AlSc4Zr (P4/mmm)

AlSc4Zr was modelled from MgSc4Zr (P4/mmm) by replacing Mg by Al.

Method
Structure relaxed by r2SCAN in our DFT code. Relaxed separately: PBEsol (our DFT code).

Computing times, on virtual CPUs of a shared AMD EPYC server
Method | k-points | One run
r2SCAN (our DFT code) | 12×12×3 | 43 s on 1 CPU
PBEsol (our DFT code) | 12×12×3 | 28 s on 1 CPU
rMS-RPBEl (VASP) | 12×12×3 | not given
TPSS (VASP) | 12×12×3 | not given
HSE06 (our DFT code) | 10×10×3 | 49 s on 4 CPUs
HSE12s (our DFT code) | 10×10×3 | 65 s on 4 CPUs
One run is the wall time to compute the 6-atom cell from scratch, at fixed geometry with those k-points, plus any analysis of its bands, orbitals and charges, which differs between methods.

The plasma energy is the unscreened one, from the bands' slopes on the Fermi surface, which was sampled on a fine grid of its own, and not on the k-mesh. It is not the plasmon's energy, which is shifted by transitions between bands. Among metals that have been measured, Drude fits to optical data mostly come within 10% of such values for simple and noble metals. They are up to about 40% lower for transition metals and their compounds, and lower still for strongly correlated ones. The mean over directions is a root mean square, and can be far from the value in any one direction: here the values in the basal plane and along c differ by a factor of up to 1.6. The resistivity is only the part that phonons cause in a perfect, ordered crystal, by the Boltzmann equation with harmonic phonons and no thermal expansion. In tests, half of 74 compounds measured 1.1 to 2 times r2SCAN's value, or 1.2 to 2.1 times PBEsol's, in part from their defects. A quarter measured more, carbides often several times as much, and a few about a third less than was computed. With a mean free path under about 3 nm a real metal's resistivity begins to saturate. That is left out, and may be why PBEsol puts titanium's and vanadium's about 25% high. Vanadium's is 60% high in r2SCAN, which makes its coupling too strong. The mean over directions is the inverse of the mean conductivity, and is near a polycrystal's value.

Properties
Property | Method and value
Formation energy (eV/atom) | r2SCAN gives −0.156, PBEsol gives −0.152
Volume per atom (Å³) | r2SCAN gives 22.76, PBEsol gives 21.80
Resistivity from phonons at 300 K (mean over directions), in μΩ cm | r2SCAN gives 89.9, PBEsol gives 68.7
Drude plasma energy (mean over directions), in eV | r2SCAN gives 2.78, PBEsol gives 2.85

It has no band gap in r2SCAN, and the states at the Fermi level are mainly Sc d. It has none in HSE06 or HSE12s either.

Stability
At 0 K, r2SCAN finds no imaginary vibration in a supercell of 192 atoms.

Structure
The crystal is tetragonal (P4/mmm). Its primitive cell in extended XYZ format, in Å:
6
Lattice="3.2178 0 0 0 3.2178 0 0 0 13.1885" pbc="T T T"
Al 0 0 0
Sc 0 0 4.339
Sc 0 0 8.849
Sc 1.609 1.609 1.874
Sc 1.609 1.609 11.314
Zr 1.609 1.609 6.594